Crystal record: HfPbSi2O8 (Pmmm)

HfPbSi2O8 was derived from SnGeSi2O8 (Pmmm; itself made from SiO2 by substitution) by replacing Ge by Pb, then replacing Sn by Hf.

The geometry is from PBE (VASP, 520 eV cutoff) under symmetry constraints. Single-point runs followed with the hybrid PBE0@PBE (GPAW). Values from the machine-learned potential SevenNet-l3i5 follow a separate relaxation.

Computing times, on virtual CPUs of a shared server
Method | k-points | One run
PBE (VASP) | 11×5×5 | not given
PBE0@PBE (GPAW) | 6×3×3 | 4.6 min on 6 CPUs
SevenNet-l3i5 | n/a | 1 s on 1 CPU
One run is the wall time to compute the 12-atom cell from scratch, at fixed geometry with those k-points, plus any analysis of its bands, orbitals and charges, which differs between methods.

A machine-learned potential finds that this structure, once disturbed, distorts and gains at least 188 meV per atom. Spin-orbit coupling is left out of the properties listed below, though the crystal holds Pb.

The crystal is orthorhombic (Pmmm). Its primitive cell in JSON:
{"lattice_angstrom": [[3.0133, 0.0, 0.0], [0.0, 6.7006, 0.0], [0.0, 0.0, 6.5542]], "species": ["O", "O", "O", "O", "O", "O", "O", "O", "Si", "Si", "Pb", "Hf"], "fractional": [[0.0, 0.0, 0.2692], [0.5, 0.6926, 0.5], [0.0, 0.0, 0.7308], [0.5, 0.3074, 0.5], [0.0, 0.5, 0.8256], [0.5, 0.1875, 0.0], [0.0, 0.5, 0.1744], [0.5, 0.8125, 0.0], [0.0, 0.0, 0.0], [0.5, 0.5, 0.0], [0.5, 0.0, 0.5], [0.0, 0.5, 0.5]]}

At 0 K, SevenNet-l3i5 finds it unstable, with imaginary vibration at the zone centre (down to 321i cm⁻¹).

Property | Method and value
Band gap (eV) | PBE gives 0.34, PBE0@PBE gives 2.74
Formation energy (eV/atom) | PBE gives −2.073
Volume per atom (Å³) | PBE gives 11.03, SevenNet-l3i5 gives 11.00
Bulk modulus (GPa) | SevenNet-l3i5 gives 178

In PBE the gap is direct; the valence edge is mainly O p; the conduction edge is mainly Pb s, O p and O s.